Crystal record: Au3Ag2In2Sn3 (Pm)

The starting structure is that of Au3In2 (P-3m1), with half of the Au replaced by Sn and half of the In replaced by Ag in one ordered arrangement.

Method
The geometry is from r2SCAN (VASP, 450 eV cutoff) under symmetry constraints. Values from PBEsol (Quantum ESPRESSO) follow a separate relaxation.

Computing times, on virtual CPUs of a shared Intel Xeon server
Method | k-points | One run
r2SCAN (VASP) | 6×8×4 | not given
r2SCAN (GPAW) | 6×8×4 | 5.1 min on 8 CPUs
PBEsol (Quantum ESPRESSO) | 6×8×4 | not given
MS2 (GPAW) | 6×8×4 | 5.2 min on 8 CPUs
One run is the wall time to compute the 10-atom cell from scratch, at fixed geometry with those k-points, plus any analysis of its bands, orbitals and charges, which differs between methods.

A machine-learned potential finds that this structure, once disturbed, distorts and gains at least 33 meV per atom. The density of states is a broadened average over interpolated bands, and can be 20% or more from the value at the Fermi level itself.

Structure
The crystal is monoclinic (Pm). Its primitive cell in extended XYZ format, in Å:
10
Lattice="5.7276 0 0.9509 0 4.1055 0 1.2796 0 9.8589" pbc="T T T"
Ag 2.33 0 3.392
Ag 3.319 2.053 9.136
In 3.652 2.053 1.728
In 4.642 0 7.617
Sn 4.984 0 4.3
Sn 1.421 0 9.821
Sn 2.017 0 6.308
Au 0.811 2.053 1.972
Au 6.226 2.053 8.851
Au 6.274 2.053 5.855

Properties
Formation energy (eV/atom): r2SCAN gives −0.009, PBEsol gives −0.057
Volume per atom (Å³): r2SCAN gives 22.68, PBEsol gives 21.81
Density of states at E_F (states/eV per atom): r2SCAN gives 0.38, PBEsol gives 0.38

It has no band gap in r2SCAN. The machine-learned potential MACE-MPA-0 has no result, as it relaxes the crystal to another structure.